Relaxed structures: LaAgCuZn3

In LaAgCuZn3, a fraction x of the La atoms was replaced by Lu. Every composition used one cell of 12 atoms with 2 of these sites, and the atoms and the lattice relaxed.

LaAgCuZn3 (Amm2), relaxed in r2SCAN (our DFT code):
{"group": "Amm2", "cell": {"a": 4.337, "b": 5.37, "c": 9.3}, "sites": [["Ag", "2a", 0, 0, 0.3333], ["Cu", "2a", 0, 0, 0.6668], ["La", "2a", 0, 0, 0], ["Zn", "2b", 0.5, 0, 0.5053], ["Zn", "4e", 0.5, 0.242, 0.7473]]}

LaAgCuZn3 (Amm2), relaxed in PBEsol (our DFT code):
{"group": "Amm2", "cell": {"a": 4.303, "b": 5.315, "c": 9.207}, "sites": [["Ag", "2a", 0, 0, 0.3333], ["Cu", "2a", 0, 0, 0.6667], ["La", "2a", 0, 0, 0], ["Zn", "2b", 0.5, 0, 0.5049], ["Zn", "4e", 0.5, 0.2427, 0.7476]]}

LaAgCuZn3 (Amm2), relaxed in SG4 (VASP):
{"group": "Amm2", "cell": {"a": 4.316, "b": 5.315, "c": 9.21}, "sites": [["Ag", "2a", 0, 0, 0.3333], ["Cu", "2a", 0, 0, 0.6668], ["La", "2a", 0, 0, 0], ["Zn", "2b", 0.5, 0, 0.5045], ["Zn", "4e", 0.5, 0.2433, 0.7477]]}

LaAgCuZn3 (Amm2), relaxed in r2SCAN+D4 (our DFT code):
{"group": "Amm2", "cell": {"a": 4.325, "b": 5.345, "c": 9.258}, "sites": [["Ag", "2a", 0, 0, 0.3332], ["Cu", "2a", 0, 0, 0.6668], ["La", "2a", 0, 0, 0], ["Zn", "2b", 0.5, 0, 0.5053], ["Zn", "4e", 0.5, 0.2421, 0.7474]]}

LaAgCuZn3 (Amm2), relaxed in HSE06 (our DFT code):
{"group": "Amm2", "cell": {"a": 4.413, "b": 5.403, "c": 9.378}, "sites": [["Ag", "2a", 0, 0, 0.3332], ["Cu", "2a", 0, 0, 0.6669], ["La", "2a", 0, 0, 0], ["Zn", "2b", 0.5, 0, 0.5043], ["Zn", "4e", 0.5, 0.2436, 0.7478]]}

LaLuAg2Cu2Zn6 (Imm2), relaxed in PBEsol (our DFT code):
{"group": "Imm2", "cell": {"a": 5.186, "b": 8.559, "c": 9.099}, "sites": [["Ag", "2a", 0, 0, 0.6802], ["Ag", "2b", 0, 0.5, 0.6572], ["Cu", "2a", 0, 0, 0.3223], ["Cu", "2b", 0, 0.5, 0.341], ["La", "2b", 0, 0.5, 0.9995], ["Lu", "2a", 0, 0, 0.0013], ["Zn", "4d", 0, 0.248, 0.4956], ["Zn", "8e", 0.2435, 0.2487, 0.2518]]}

LaLuAg2Cu2Zn6 (Imm2), relaxed in SG4 (VASP):
{"group": "Imm2", "cell": {"a": 5.198, "b": 8.574, "c": 9.107}, "sites": [["Ag", "2a", 0, 0, 0.6789], ["Ag", "2b", 0, 0.5, 0.658], ["Cu", "2a", 0, 0, 0.3235], ["Cu", "2b", 0, 0.5, 0.3405], ["La", "2b", 0, 0.5, 0.9996], ["Lu", "2a", 0, 0, 0.0012], ["Zn", "4d", 0, 0.2483, 0.4958], ["Zn", "8e", 0.2437, 0.2488, 0.2517]]}

LaLuAg2Cu2Zn6 (Imm2), relaxed in r2SCAN+D4 (our DFT code):
{"group": "Imm2", "cell": {"a": 5.204, "b": 8.589, "c": 9.142}, "sites": [["Ag", "2a", 0, 0, 0.3192], ["Ag", "2b", 0, 0.5, 0.3427], ["Cu", "2a", 0, 0, 0.6781], ["Cu", "2b", 0, 0.5, 0.6587], ["La", "2b", 0, 0.5, 0.0005], ["Lu", "2a", 0, 0, 0.9986], ["Zn", "4d", 0, 0.249, 0.5048], ["Zn", "8e", 0.243, 0.2486, 0.7481]]}

LaLuAg2Cu2Zn6 (Imm2), relaxed in HSE06 (our DFT code):
{"group": "Imm2", "cell": {"a": 5.283, "b": 8.729, "c": 9.292}, "sites": [["Ag", "2a", 0, 0, 0.6797], ["Ag", "2b", 0, 0.5, 0.6577], ["Cu", "2a", 0, 0, 0.3224], ["Cu", "2b", 0, 0.5, 0.3409], ["La", "2b", 0, 0.5, 0.9995], ["Lu", "2a", 0, 0, 0.0012], ["Zn", "4d", 0, 0.2492, 0.4959], ["Zn", "8e", 0.244, 0.2487, 0.2517]]}

LuAgCuZn3 (Amm2), relaxed in r2SCAN (our DFT code):
{"group": "Amm2", "cell": {"a": 4.285, "b": 5.148, "c": 8.899}, "sites": [["Ag", "2a", 0, 0, 0.3333], ["Cu", "2a", 0, 0, 0.6666], ["Lu", "2a", 0, 0, 0.9999], ["Zn", "2b", 0.5, 0, 0.5039], ["Zn", "4e", 0.5, 0.244, 0.7481]]}

LuAgCuZn3 (Amm2), relaxed in PBEsol (our DFT code):
{"group": "Amm2", "cell": {"a": 4.265, "b": 5.111, "c": 8.845}, "sites": [["Ag", "2a", 0, 0, 0.3333], ["Cu", "2a", 0, 0, 0.6667], ["Lu", "2a", 0, 0, 0], ["Zn", "2b", 0.5, 0, 0.5037], ["Zn", "4e", 0.5, 0.2444, 0.7482]]}

LuAgCuZn3 (Amm2), relaxed in r2SCAN+D4 (our DFT code):
{"group": "Amm2", "cell": {"a": 4.273, "b": 5.126, "c": 8.865}, "sites": [["Ag", "2a", 0, 0, 0.3333], ["Cu", "2a", 0, 0, 0.6666], ["Lu", "2a", 0, 0, 0.9999], ["Zn", "2b", 0.5, 0, 0.5039], ["Zn", "4e", 0.5, 0.2441, 0.7481]]}
